Relaxed structures: CsBe2BO3F2

In CsBe2BO3F2, every Cs atom was replaced by K or Rb. Each began in the structure of CsBe2BO3F2, and the atoms and the lattice relaxed within its symmetry.

RbBe2BO3F2 (R32), relaxed in PBE:
{"group": "R32", "cell": {"a": 4.473, "c": 20.566}, "sites": [["B", "3b", 0, 0, 0.5], ["Be", "6c", 0, 0, 0.1945], ["F", "6c", 0, 0, 0.2696], ["O", "9e", 0, 0.6915, 0.5], ["Rb", "3a", 0, 0, 0]]}
